Relaxed structures from a DFT study of F on O's site in Ga2O3 (C2/m); threefold (two octahedral Ga neighbors) O site

They can include metastable forms, forms that only their symmetry keeps from distorting, and reference structures, such as a clean host or a free molecule. Many lattices were held, and may come from another functional.

A supercell with the defect (1 F, 36 Ga and 53 O atoms, charge +1), relaxed in r2SCAN:
90
Lattice="0 9.1397 0 7.5287 4.5699 -5.651 -10.8849 0 -5.6579" pbc="T T T"
O -3.66 6.106 -9.9
O -3.639 9.138 -9.911
O -3.66 12.17 -9.9
Ga -2.72 4.568 -9.841
Ga -2.636 7.621 -9.63
Ga -2.636 10.656 -9.63
O -5.917 4.57 -9.101
O 0.197 6.085 -9.104
O -5.919 7.621 -9.1
O 0.208 9.14 -9.1
O -5.918 10.659 -9.1
O 0.198 12.194 -9.103
F -2.187 4.57 -7.977
O -2.185 7.599 -7.842
O -2.185 10.678 -7.842
Ga -5.462 4.57 -7.324
Ga 0.688 6.095 -7.329
Ga -5.442 7.618 -7.328
Ga 0.684 9.14 -7.322
Ga -5.441 10.662 -7.328
Ga 0.689 12.184 -7.329
O -4.428 3.058 -7.057
O -4.429 6.083 -7.057
O 1.679 4.57 -7.032
O 1.681 7.616 -7.036
O -4.441 9.14 -7.023
O 1.682 10.664 -7.035
Ga -8.665 1.53 -6.737
Ga -8.685 4.569 -6.703
Ga 3.592 4.569 -6.682
Ga -8.665 7.607 -6.736
Ga 3.597 7.62 -6.697
Ga -2.534 9.139 -6.701
Ga 3.597 10.657 -6.698
Ga -2.583 2.952 -6.583
Ga -2.584 6.186 -6.583
O -6.779 1.526 -6.02
O -0.683 3.069 -6.041
O -6.786 4.569 -6.011
O 5.499 4.569 -5.991
O -0.683 6.07 -6.04
O -6.779 7.613 -6.019
O 5.491 7.617 -6.005
O -0.655 9.139 -6.003
O 5.491 10.662 -6.005
O -2.731 4.569 -5.361
O -8.846 3.042 -5.303
O -8.846 6.097 -5.303
O 3.426 6.093 -5.294
O -2.715 7.637 -5.261
O -8.829 9.139 -5.336
O 3.432 9.139 -5.307
O -2.715 10.642 -5.26
O 3.425 12.186 -5.294
Ga -6.961 3.045 -4.611
Ga -0.805 4.57 -4.615
Ga -6.96 6.095 -4.612
Ga 5.301 6.1 -4.602
Ga -0.806 7.625 -4.585
Ga -6.947 9.14 -4.618
Ga 5.331 9.14 -4.608
Ga -0.806 10.653 -4.584
Ga 5.301 12.179 -4.602
O -5.04 3.041 -4.292
O 1.093 4.569 -4.289
O -5.04 6.097 -4.292
O 1.095 7.613 -4.281
O -5.05 9.139 -4.267
O 1.095 10.664 -4.282
Ga -4.064 1.517 -3.952
Ga 2.09 3.048 -3.988
Ga -4.058 4.569 -3.991
Ga 2.09 6.089 -3.987
Ga -4.064 7.622 -3.952
Ga 2.097 9.138 -3.999
O -1.177 3.051 -3.458
O -1.177 6.088 -3.458
O -1.176 9.139 -3.438
O -3.569 1.52 -2.192
O 2.566 3.054 -2.214
O -3.571 4.569 -2.222
O 2.567 6.083 -2.213
O -3.568 7.618 -2.192
O 2.567 9.138 -2.224
Ga -0.706 3.046 -1.67
Ga -0.706 6.093 -1.671
Ga -0.709 9.14 -1.666
O 0.294 1.522 -1.367
O 0.291 4.57 -1.383
O 0.294 7.618 -1.367

A supercell with the defect (1 F, 64 Ga and 95 O atoms, charge +1), relaxed in r2SCAN:
160
Lattice="0 -12.1863 0 10.8849 0 5.6579 -2.7817 -6.0931 11.3065" pbc="T T T"
O -0.305 -10.646 1.409
O -0.29 -7.621 1.386
O -0.29 -4.566 1.386
O -0.306 -1.54 1.409
Ga 0.63 -12.186 1.469
Ga 0.72 -9.131 1.684
Ga 0.701 -6.093 1.66
Ga 0.719 -3.056 1.683
O 3.552 -10.674 2.209
O 3.565 -7.62 2.209
O 3.565 -4.567 2.209
O 3.552 -1.514 2.209
F 1.165 -12.186 3.329
O 1.185 -6.093 3.437
O 1.166 -9.15 3.47
O 1.166 -3.036 3.47
Ga 4.049 -10.66 3.98
Ga 4.043 -7.616 3.986
Ga 4.043 -4.571 3.986
Ga 4.048 -1.526 3.98
O 5.036 -12.186 4.278
O 5.037 -9.141 4.279
O 5.038 -6.093 4.277
O 5.037 -3.046 4.279
Ga 6.952 -12.186 4.606
Ga 6.954 -9.136 4.604
Ga 0.821 -7.594 4.607
Ga 6.954 -6.093 4.605
Ga 0.82 -4.592 4.606
Ga 6.953 -3.05 4.604
Ga 0.771 -13.809 4.725
Ga 0.772 -10.563 4.727
O 2.673 -13.686 5.264
O 8.856 -12.186 5.306
O 2.674 -10.686 5.265
O 8.847 -9.142 5.303
O 2.705 -7.623 5.303
O 8.85 -6.093 5.3
O 2.705 -4.563 5.303
O 8.847 -3.044 5.303
O 0.626 -12.186 5.941
O 6.782 -10.664 6.009
O 0.642 -9.115 6.048
O 6.789 -7.617 6.009
O 0.653 -6.093 6.008
O 6.789 -4.569 6.009
O 0.641 -3.071 6.048
O 6.782 -1.521 6.009
Ga 2.557 -12.186 6.684
Ga 8.657 -10.656 6.7
Ga 2.55 -9.121 6.726
Ga 8.68 -7.615 6.7
Ga 2.548 -6.093 6.712
Ga 8.68 -4.572 6.7
Ga 2.55 -3.065 6.725
Ga 8.657 -1.531 6.7
O -1.676 -13.71 7.006
O 4.454 -12.186 7.021
O -1.676 -10.663 7.006
O 4.453 -9.142 7.026
O -1.693 -7.609 7.035
O 4.456 -6.093 7.032
O -1.693 -4.577 7.035
O 4.453 -3.044 7.026
Ga -0.716 -15.241 7.346
Ga 5.451 -13.708 7.325
Ga -0.694 -12.186 7.318
Ga 5.451 -10.664 7.325
Ga -0.716 -9.131 7.346
Ga 5.455 -7.616 7.32
Ga -0.687 -6.093 7.316
Ga 5.454 -4.569 7.32
O 2.177 -13.703 7.842
O 2.177 -10.669 7.842
O 8.327 -12.186 7.861
O 8.32 -9.139 7.865
O 2.185 -7.609 7.874
O 8.328 -6.093 7.863
O 2.185 -4.577 7.874
O 8.319 -3.048 7.864
O -0.214 -15.228 9.106
O 5.922 -13.705 9.1
O -0.211 -12.186 9.088
O 5.922 -10.666 9.1
O -0.214 -9.144 9.106
O 5.92 -7.62 9.098
O -0.211 -6.093 9.091
O 5.92 -4.566 9.098
Ga 2.643 -13.706 9.631
Ga 8.78 -12.186 9.639
Ga 2.643 -10.666 9.631
Ga 8.793 -9.138 9.638
Ga 8.793 -6.093 9.64
Ga 8.793 -3.048 9.638
Ga 2.664 -7.615 9.651
Ga 2.663 -4.57 9.651
O 3.648 -15.224 9.92
O 9.812 -13.7 9.904
O 3.644 -12.186 9.915
O 9.812 -10.672 9.904
O 3.648 -9.148 9.92
O 9.795 -7.617 9.937
O 3.657 -6.093 9.939
O 9.795 -4.569 9.937
Ga -0.563 -16.752 10.244
Ga -0.562 -7.62 10.244
Ga 5.562 -15.229 10.258
Ga -0.576 -13.705 10.266
Ga 5.555 -12.186 10.262
Ga -0.576 -10.667 10.266
Ga 5.562 -9.143 10.258
Ga 5.568 -6.093 10.255
O 7.461 -15.226 10.949
O 1.313 -13.711 10.949
O 1.313 -10.662 10.949
O 7.461 -9.147 10.949
O 7.455 -6.093 10.949
O 1.319 -16.76 10.955
O 7.457 -12.186 10.951
O 1.319 -7.613 10.955
O -0.728 -6.093 11.638
O -0.743 -15.24 11.668
O 5.394 -13.708 11.664
O -0.743 -12.186 11.658
O 5.394 -10.664 11.664
O -0.743 -9.133 11.668
O 5.397 -7.624 11.66
O 5.397 -4.562 11.66
Ga 7.282 -7.618 12.349
Ga 7.282 -4.569 12.349
Ga 1.149 -15.236 12.356
Ga 7.282 -13.71 12.355
Ga 1.149 -12.187 12.356
Ga 7.283 -10.663 12.355
Ga 1.149 -9.138 12.355
Ga 1.169 -6.094 12.355
O 3.058 -15.238 12.689
O 3.058 -12.187 12.682
O 3.058 -9.135 12.689
O 3.069 -6.093 12.695
Ga 4.067 -16.755 12.978
Ga 4.054 -13.711 12.973
Ga 4.054 -10.663 12.973
Ga 4.067 -7.618 12.977
O 6.945 -15.234 13.518
O 6.942 -12.187 13.514
O 6.945 -9.139 13.518
O 6.916 -6.093 13.506
O 4.532 -16.756 14.757
O 4.528 -13.709 14.751
O 4.528 -10.663 14.751
O 4.532 -7.616 14.757
Ga 7.404 -15.236 15.3
Ga 7.402 -12.186 15.294
Ga 7.404 -9.136 15.3
Ga 7.39 -6.093 15.274
O 8.398 -16.765 15.603
O 8.402 -13.711 15.582
O 8.402 -10.662 15.582
O 8.398 -7.608 15.604

A supercell with the defect (1 F, 36 Ga and 53 O atoms, charge +1), relaxed in HSE06:
90
Lattice="0 9.1259 0 7.529 4.563 -5.6313 -10.8985 0 -5.6559" pbc="T T T"
O -3.668 6.097 -9.894
O -3.647 9.125 -9.899
O -3.668 12.154 -9.894
Ga -2.738 4.563 -9.835
Ga -2.654 7.609 -9.617
Ga -2.654 10.642 -9.617
O -5.908 4.563 -9.084
O 0.212 6.077 -9.083
O -5.909 7.609 -9.084
O 0.222 9.126 -9.078
O -5.909 10.643 -9.084
O 0.213 12.175 -9.083
F -2.206 4.564 -7.973
O -2.212 7.588 -7.832
O -2.212 10.663 -7.832
Ga -5.461 4.563 -7.311
Ga 0.687 6.086 -7.311
Ga -5.443 7.607 -7.315
Ga 0.687 9.126 -7.303
Ga -5.443 10.646 -7.315
Ga 0.687 12.167 -7.311
O -4.437 3.053 -7.043
O 1.669 4.564 -7.012
O -4.437 6.075 -7.043
O 1.672 7.604 -7.015
O -4.451 9.127 -7.01
O 1.672 10.649 -7.015
Ga -8.676 1.529 -6.737
Ga -8.698 4.563 -6.701
Ga 3.586 4.563 -6.668
Ga -8.676 7.597 -6.737
Ga 3.592 7.61 -6.685
Ga -2.541 9.126 -6.697
Ga 3.593 10.642 -6.685
Ga -2.593 2.944 -6.567
Ga -2.593 6.182 -6.567
O -6.791 1.524 -6.026
O -0.692 3.065 -6.037
O -6.796 4.563 -6.017
O 5.495 4.563 -5.984
O -0.692 6.062 -6.037
O -6.791 7.603 -6.026
O 5.487 7.606 -5.998
O -0.663 9.126 -6.002
O 5.487 10.646 -5.998
O -8.854 3.038 -5.293
O -2.738 4.563 -5.348
O -8.854 6.088 -5.293
O 3.426 6.083 -5.272
O -8.839 9.126 -5.328
O 3.432 9.126 -5.286
O 3.426 12.168 -5.272
O -2.72 7.623 -5.244
O -2.72 10.628 -5.244
Ga -6.969 3.04 -4.608
Ga -0.805 4.563 -4.605
Ga -6.969 6.086 -4.608
Ga 5.302 6.091 -4.586
Ga -0.808 7.615 -4.573
Ga -6.954 9.126 -4.614
Ga 5.334 9.126 -4.593
Ga -0.808 10.637 -4.573
Ga 5.302 12.161 -4.586
O -5.046 3.037 -4.295
O 1.093 4.562 -4.284
O -5.045 6.088 -4.295
O 1.094 7.603 -4.277
O -5.055 9.125 -4.27
O 1.094 10.648 -4.278
Ga -4.08 1.515 -3.953
Ga 2.081 3.044 -3.983
Ga -4.075 4.563 -3.993
Ga 2.081 6.081 -3.983
Ga -4.08 7.61 -3.953
Ga 2.088 9.126 -3.996
O -1.159 3.047 -3.449
O -1.16 6.079 -3.449
O -1.161 9.126 -3.429
O -3.596 1.518 -2.197
O 2.546 3.05 -2.213
O -3.597 4.563 -2.228
O 2.546 6.076 -2.213
O -3.596 7.607 -2.196
O 2.549 9.126 -2.225
Ga -0.698 3.042 -1.664
Ga -0.698 6.084 -1.664
Ga -0.703 9.126 -1.662
O 0.292 1.519 -1.364
O 0.289 4.563 -1.377
O 0.292 7.608 -1.363

A supercell with the defect (1 F, 36 Ga and 53 O atoms, charge +1), relaxed in PBEsol:
90
Lattice="0 9.148 0 7.5225 4.574 -5.6366 -10.8866 0 -5.6577" pbc="T T T"
O -3.667 6.114 -9.887
O -3.643 9.147 -9.899
O -3.667 12.181 -9.888
Ga -2.734 4.573 -9.838
Ga -2.644 7.628 -9.619
Ga -2.644 10.667 -9.619
O -5.929 4.575 -9.092
O 0.185 6.092 -9.092
O -5.931 7.629 -9.093
O 0.195 9.149 -9.087
O -5.931 10.669 -9.093
O 0.187 12.205 -9.091
F -2.185 4.574 -7.972
O -2.181 7.606 -7.834
O -2.181 10.688 -7.834
Ga -5.461 4.575 -7.32
Ga 0.685 6.101 -7.32
Ga -5.442 7.627 -7.324
Ga 0.683 9.149 -7.313
Ga -5.441 10.671 -7.324
Ga 0.686 12.196 -7.32
O -4.432 3.06 -7.055
O -4.433 6.09 -7.054
O 1.673 4.575 -7.023
O 1.675 7.623 -7.027
O -4.445 9.149 -7.019
O 1.676 10.674 -7.027
Ga -8.665 1.532 -6.74
Ga -8.687 4.573 -6.705
Ga 3.587 4.573 -6.675
Ga -8.665 7.615 -6.74
Ga 3.593 7.628 -6.691
Ga -2.536 9.147 -6.7
Ga 3.593 10.667 -6.691
Ga -2.588 2.954 -6.578
Ga -2.589 6.193 -6.577
O -6.78 1.527 -6.018
O -0.686 3.072 -6.033
O -6.787 4.574 -6.009
O 5.495 4.573 -5.979
O -0.686 6.076 -6.032
O -6.781 7.621 -6.018
O 5.487 7.624 -5.994
O -0.657 9.148 -5.996
O 5.487 10.671 -5.994
O -2.736 4.574 -5.358
O -8.848 3.045 -5.305
O -8.848 6.104 -5.305
O 3.42 6.099 -5.287
O -2.718 7.645 -5.256
O -8.831 9.149 -5.339
O 3.427 9.148 -5.3
O -2.718 10.651 -5.256
O 3.42 12.198 -5.287
Ga -6.963 3.048 -4.609
Ga -0.807 4.575 -4.607
Ga -6.962 6.101 -4.609
Ga 5.295 6.106 -4.589
Ga -0.808 7.633 -4.577
Ga -6.948 9.148 -4.614
Ga 5.328 9.149 -4.596
Ga -0.808 10.664 -4.577
Ga 5.295 12.191 -4.589
O -5.041 3.044 -4.293
O 1.092 4.573 -4.283
O -5.041 6.102 -4.293
O 1.093 7.62 -4.275
O -5.05 9.147 -4.267
O 1.093 10.674 -4.276
Ga -4.07 1.519 -3.951
Ga 2.084 3.052 -3.982
Ga -4.065 4.573 -3.99
Ga 2.084 6.095 -3.982
Ga -4.07 7.628 -3.95
Ga 2.091 9.147 -3.995
O -1.184 3.055 -3.455
O -1.185 6.095 -3.455
O -1.185 9.149 -3.435
O -3.561 1.521 -2.194
O 2.573 3.057 -2.212
O -3.564 4.573 -2.225
O 2.573 6.089 -2.211
O -3.561 7.625 -2.194
O 2.573 9.147 -2.223
Ga -0.702 3.05 -1.671
Ga -0.702 6.099 -1.671
Ga -0.705 9.148 -1.667
O 0.293 1.524 -1.367
O 0.29 4.575 -1.384
O 0.293 7.626 -1.367
